Crystal record: VBiTe (Pmn21)

VBiTe was derived from NiBiTe (Pmn21) by replacing Ni by V.

Method
r2SCAN: meta-GGA DFT, gave the structure
HSE06: hybrid DFT, relaxed for itself
PBEsol: plane-wave DFT, relaxed for itself

Computing times, on virtual CPUs of a shared AMD EPYC server
Method | k-points | One run
r2SCAN | 9×7×6 | 3 min on 1 CPU
PBEsol | 9×7×6 | 1.7 min on 1 CPU
r2SCAN+rVV10 | 9×7×6 | 57 s on 2 CPUs
HSE06 | 7×6×5 | 97 s on 8 CPUs
PBEsol+DMFT (w2dynamics) | 10×6×6 | not given
One run is the wall time to compute the 6-atom cell from scratch, at fixed geometry with those k-points, plus any analysis of its bands, orbitals and charges, which differs between methods. DMFT's k-points and times are for primitive cells, which can have fewer atoms, and one run covers its bands and all the iterations of its loop.

The cell's proportions changed by 27% as it relaxed. r2SCAN tends to overstate a metal's moments. HSE06 tends to make a metal's bands too wide and its moments too large, so a GGA is often nearer to measurement. Bulk VBiTe was computed with parallel spins. At its relaxed geometry under PBEsol, the lower of two antiparallel starts ends about 60 meV per magnetic atom lower, so the moment, gap and stability given are not the ground state's. That test may not hold for r2SCAN, which finds much larger moments.

Structure
data_VBiTe
_symmetry_space_group_name_H-M 'Pmn21'
_symmetry_Int_Tables_number 31
_cell_length_a 3.732
_cell_length_b 6.029
_cell_length_c 7.05
_cell_angle_alpha 90
_cell_angle_beta 90
_cell_angle_gamma 90
loop_
_atom_site_label
_atom_site_fract_x
_atom_site_fract_y
_atom_site_fract_z
V1 0 0.2757 0.3539
Te1 0 0.4292 0.7253
Bi1 0 0.0537 0.9997

Properties
Property | Method and value
Formation energy (eV/atom) | r2SCAN gives −0.224, HSE06 gives −0.419, PBEsol gives −0.043
Spin moment per atom (μB) | r2SCAN gives 0.83, HSE06 gives 0.95, PBEsol gives 0.66
Volume per atom (Å³) | r2SCAN gives 26.43, HSE06 gives 26.79, PBEsol gives 24.42
Bulk modulus (GPa) | PBEsol gives 73

It has no band gap in r2SCAN, and the states at the Fermi level are mainly V d. It has none in HSE06 either. The machine-learned potential SevenNet-0 disagrees on the bulk modulus, giving 47 GPa. Dynamical mean-field theory (PBEsol+DMFT in w2dynamics; U = 4.9 eV and J = 0.64 eV on V d; a static U of 2 eV on Te p) describes the paramagnet at 600 K. Such results depend on U and J, and some true Mott insulators stay metals. The paramagnet is a bad metal, in which d electrons of V scatter too strongly to form quasiparticles, so it has no mass enhancement. It has unscreened d moments of up to 2.7 μB.

Stability
At 0 K, r2SCAN finds no imaginary vibration at the zone centre.